Crystal record: HfNbCd2 (P4mm)

HfNbCd2 was built from HfZrCd2 (P4mm; itself made from ZrCd by substitution) by replacing Zr by Nb.

PBE: plane-wave DFT (VASP), gave the structure
MACE-MPA-0: machine-learned potential, relaxed for itself
LAK: meta-GGA DFT (VASP), relaxed for itself

Computing times, on virtual CPUs of a shared server
Method | k-points | One run
PBE (VASP) | 11×11×4 | 71 s on 1 CPU
LAK (VASP) | 11×11×4 | 4.4 min on 2 CPUs
MACE-MPA-0 | n/a | under 1 s on 1 CPU
One run is the wall time to compute the 4-atom cell from scratch, at fixed geometry with those k-points, plus any analysis of its bands, orbitals and charges, which differs between methods.

A machine-learned potential finds that this structure, once disturbed, distorts and gains at least 10 meV per atom. The density of states is a broadened average over interpolated bands, and can be 20% or more from the value at the Fermi level itself. The Fermi velocity is from interpolated bands, which at times puts it 10 to 20% too low.

{"space_group": "P4mm (No. 99)", "abc_angstrom": [2.973, 2.973, 9.284], "angles": [90, 90, 90], "sites": [["Nb", "1b", 0.5, 0.5, 0.1224], ["Cd", "1a", 0, 0, 0.3704], ["Cd", "1b", 0.5, 0.5, 0.6233], ["Hf", "1a", 0, 0, 0.8838]]}

Property | PBE | MACE-MPA-0 | LAK
Formation energy (eV/atom) | 0.035 | 0.023 | 0.056
Volume per atom (Å³) | 20.51 | 20.66 | 21.48
Density of states at E_F (states/eV per atom) | 0.68 | n/a | 0.61
Highest phonon at Γ (cm⁻¹) | 181 | 166 | n/a
Mean Fermi velocity (10⁵ m/s) | 3.8 | n/a | 3.9

It has no band gap in PBE, and the states at the Fermi level are mainly Nb d and Hf d.

At 0 K, PBE finds almost no stiffness against one strain, though PBE in the program GPAW finds no imaginary vibration at the zone centre. In PBE it is unstable against its elements.